Relaxed structures: SrIrGe3

In SrIrGe3, a fraction x of the Ge atoms was replaced by Si. Every composition used one cell of 10 atoms with 6 of these sites, and the atoms and the lattice relaxed.

SrIrGe3 (Fmm2), relaxed in r2SCAN (VASP):
{"group": "Fmm2", "cell": {"a": 6.326, "b": 6.338, "c": 10.107}, "sites": [["Ge", "4a", 0, 0, 0.4115], ["Ge", "8b", 0.25, 0.25, 0.254], ["Ir", "4a", 0, 0, 0.6497], ["Sr", "4a", 0, 0, 0.9999]]}

SrIrGe3 (Fmm2), relaxed in PBEsol (GPAW):
{"group": "Fmm2", "cell": {"a": 6.285, "b": 6.297, "c": 10.072}, "sites": [["Ge", "4a", 0, 0, 0.4113], ["Ge", "8b", 0.25, 0.25, 0.2542], ["Ir", "4a", 0, 0, 0.6494], ["Sr", "4a", 0, 0, 0.9999]]}

SrIrSiGe2 (Fmm2), relaxed in r2SCAN (VASP):
{"group": "Fmm2", "cell": {"a": 6.279, "b": 6.296, "c": 9.924}, "sites": [["Ge", "8b", 0.25, 0.25, 0.2563], ["Ir", "4a", 0, 0, 0.6443], ["Si", "4a", 0, 0, 0.4109], ["Sr", "4a", 0, 0, 0.0014]]}

SrIrSiGe2 (Fmm2), relaxed in PBEsol (GPAW):
{"group": "Fmm2", "cell": {"a": 6.234, "b": 6.249, "c": 9.904}, "sites": [["Ge", "8b", 0.25, 0.25, 0.2566], ["Ir", "4a", 0, 0, 0.6442], ["Si", "4a", 0, 0, 0.4107], ["Sr", "4a", 0, 0, 0.001]]}

SrIrSi2Ge (Fmm2), relaxed in r2SCAN (VASP):
{"group": "Fmm2", "cell": {"a": 6.091, "b": 6.113, "c": 10.144}, "sites": [["Ge", "4a", 0, 0, 0.4087], ["Ir", "4a", 0, 0, 0.6536], ["Si", "8b", 0.25, 0.25, 0.2542], ["Sr", "4a", 0, 0, 0.9985]]}

SrIrSi2Ge (Fmm2), relaxed in PBEsol (GPAW):
{"group": "Fmm2", "cell": {"a": 6.066, "b": 6.087, "c": 10.082}, "sites": [["Ge", "4a", 0, 0, 0.4089], ["Ir", "4a", 0, 0, 0.6529], ["Si", "8b", 0.25, 0.25, 0.2543], ["Sr", "4a", 0, 0, 0.9987]]}

Sr2Ir2Si5Ge (Amm2), relaxed in PBEsol (GPAW):
{"group": "Amm2", "cell": {"a": 6.07, "b": 6.041, "c": 9.981}, "sites": [["Ge", "2a", 0, 0, 0.4068], ["Ir", "2a", 0, 0, 0.6529], ["Ir", "2b", 0.5, 0, 0.1482], ["Si", "2b", 0.5, 0, 0.9094], ["Si", "8f", 0.2587, 0.2423, 0.7556], ["Sr", "2a", 0, 0, 0.0019], ["Sr", "2b", 0.5, 0, 0.4967]]}

SrIrSi3 (Fmm2), relaxed in r2SCAN (VASP):
{"group": "Fmm2", "cell": {"a": 6.054, "b": 6.076, "c": 9.929}, "sites": [["Ir", "4a", 0, 0, 0.6486], ["Si", "4a", 0, 0, 0.4071], ["Si", "8b", 0.25, 0.25, 0.2567], ["Sr", "4a", 0, 0, 0.0001]]}

SrIrSi3 (Fmm2), relaxed in PBEsol (GPAW):
{"group": "Fmm2", "cell": {"a": 6.024, "b": 6.045, "c": 9.886}, "sites": [["Ir", "4a", 0, 0, 0.6481], ["Si", "4a", 0, 0, 0.4073], ["Si", "8b", 0.25, 0.25, 0.2569], ["Sr", "4a", 0, 0, 0.9999]]}
